Computed properties of ScTiIrGa (P4mm)

The starting structure is a calculated one from the Alexandria database (agm005210100).

Method
Our DFT code relaxed the cell in r2SCAN, with our DFT code's soft PAW datasets, plane waves to 500 eV, Gaussian smearing of 0.1 eV. A copy was also relaxed with the hybrid HSE06 (our DFT code).

Computing times, on virtual CPUs of a shared AMD EPYC server
Method | k-points | One run
r2SCAN (our DFT code) | 12×12×5 | 51 s on 1 CPU
OFR2 (VASP) | 12×12×5 | not given
LAK (VASP) | 12×12×5 | not given
HSE06 (our DFT code) | 10×10×4 | 1.8 min on 2 CPUs
HSE12 (our DFT code) | 10×10×4 | 75 s on 2 CPUs
PBEsol+DMFT (w2dynamics) | 18×18×8 | not given
One run is the wall time to compute the 4-atom cell from scratch, at fixed geometry with those k-points, plus any analysis of its bands, orbitals and charges, which differs between methods. DMFT's k-points and times are for primitive cells, which can have fewer atoms, and one run covers its bands and all the iterations of its loop.

The plasma energy is the unscreened one, from the bands' slopes on the Fermi surface, which was sampled on a fine grid of its own, and not on the k-mesh. It is not the plasmon's energy, which is shifted by transitions between bands. Among metals that have been measured, Drude fits to optical data mostly come within 10% of such values for simple and noble metals. They are up to about 40% lower for transition metals and their compounds, and lower still for strongly correlated ones. The mean over directions is a root mean square, and can be far from the value in any one direction: here the values in the basal plane and along c differ by a factor of up to 2.0. Spin-orbit coupling can matter with Ir: in tests on metals with 5d elements, it lowered the plasma energy by 5% typically and 17% at most. The product ρλ of resistivity and mean free path follows from the Fermi surface alone, which was sampled on a fine grid of its own, and not on the k-mesh. It assumes one mean free path λ for all electrons, and gives neither ρ nor λ by itself. The smaller it is, the less resistivity a thin film's or wire's surfaces add. As a guide to real films it is rough: among metals that have been measured, fits to resistivity against thickness match it for some, and are larger for most, at times tenfold. The mean over directions is a harmonic one, and can be far from the value in any one direction: here the values in the basal plane and along c differ by a factor of up to 2.2. Spin-orbit coupling can matter with Ir: in tests on W and Pt, it raised ρλ by 10 to 25%. HSE06 tends to make a metal's bands too wide and its moments too large, so a GGA is often nearer to measurement.

Structure
The crystal is tetragonal (P4mm). Its primitive cell in POSCAR format:
ScTiIrGa
1.0
2.9984 0 0
0 2.9984 0
0 0 7.3548
Sc Ti Ga Ir
1 1 1 1
Direct
0 0 0.0088
0 0 0.4761
0.5 0.5 0.7248
0.5 0.5 0.261

Properties
Property | Method and value
Formation energy (eV/atom) | r2SCAN gives −0.774, HSE06 gives −0.796
Volume per atom (Å³) | r2SCAN gives 16.53, HSE06 gives 16.51
Drude plasma energy (mean over directions), in eV | r2SCAN gives 3.59
Resistivity times mean free path, ρλ (mean over directions), in 10⁻¹⁶ Ω m² | r2SCAN gives 12.6

It has no band gap in r2SCAN, and the states at the Fermi level are mainly Ti d and Sc d. It has none in HSE06 or HSE12 either. Dynamical mean-field theory (PBEsol+DMFT in w2dynamics; U = 3.7 eV and J = 0.57 eV on Ti d) describes the paramagnet at 600 K. Such results depend on U and J. The paramagnet is a Fermi liquid. It has a mass enhancement of 1.1 and no large unscreened d moment.

Stability
At 0 K, PBEsol in our DFT code finds an imaginary vibration in a supercell of 128 atoms, which may only come from too few k-points, though HSE06 finds no imaginary vibration at the zone centre.